Trigonal YLaAl2Si2 from first principles

This crystal was modelled from CaLaAl2Si2 (P-3m1) by replacing Ca by Y.

How was it computed?
Our DFT code relaxed the cell in r2SCAN, with our DFT code's soft PAW datasets, plane waves to 500 eV, Gaussian smearing of 0.1 eV. A copy was also relaxed with the hybrid HSE06 (our DFT code).

Computing times, on virtual CPUs of a shared AMD EPYC server
Method | k-points | One run
r2SCAN (our DFT code) | 10×10×4 | 36 s on 1 CPU
LAK (VASP) | 10×10×4 | not given
TM (VASP) | 10×10×4 | not given
HSE06 (our DFT code) | 8×8×3 | 34 s on 2 CPUs
One run is the wall time to compute the 6-atom cell from scratch, at fixed geometry with those k-points, plus any analysis of its bands, orbitals and charges, which differs between methods.

The plasma energy is the unscreened one, from the bands' slopes on the Fermi surface, which was sampled on a fine grid of its own, and not on the k-mesh. It is not the plasmon's energy, which is shifted by transitions between bands. Among metals that have been measured, Drude fits to optical data mostly come within 10% of such values for simple and noble metals. They are up to about 40% lower for transition metals and their compounds, and lower still for strongly correlated ones. The mean over directions is a root mean square. The resistivity is only the part that phonons cause in a perfect, ordered crystal, by the Boltzmann equation with harmonic phonons and no thermal expansion. In tests, half of 74 compounds measured 1.1 to 2 times r2SCAN's value, or 1.2 to 2.1 times PBEsol's, in part from their defects. A quarter measured more, carbides often several times as much, and a few about a third less than was computed. The mean over directions is the inverse of the mean conductivity, and is near a polycrystal's value. HSE06 tends to make a metal's bands too wide and its moments too large, so a GGA is often nearer to measurement.

Where are the atoms?
data_YLaAl2Si2
_symmetry_space_group_name_H-M 'P-3m1'
_symmetry_Int_Tables_number 164
_cell_length_a 4.189
_cell_length_b 4.189
_cell_length_c 8.55
_cell_angle_alpha 90
_cell_angle_beta 90
_cell_angle_gamma 120
loop_
_atom_site_label
_atom_site_fract_x
_atom_site_fract_y
_atom_site_fract_z
Al1 0.3333 0.6667 0.2462
Si1 0.6667 0.3333 0.2279
Y1 0 0 0
La1 0 0 0.5

What does the calculation predict?
Property | Method and value
Formation energy (eV/atom) | r2SCAN gives −0.689, HSE06 gives −0.711
Volume per atom (Å³) | r2SCAN gives 21.66, HSE06 gives 21.42
Resistivity from phonons at 300 K (mean over directions), in μΩ cm | r2SCAN gives 25.2
Drude plasma energy (mean over directions), in eV | r2SCAN gives 2.74

It has no band gap in r2SCAN. It has none in HSE06 either.

What is known of its stability?
At 0 K, r2SCAN finds no imaginary vibration in a supercell of 192 atoms.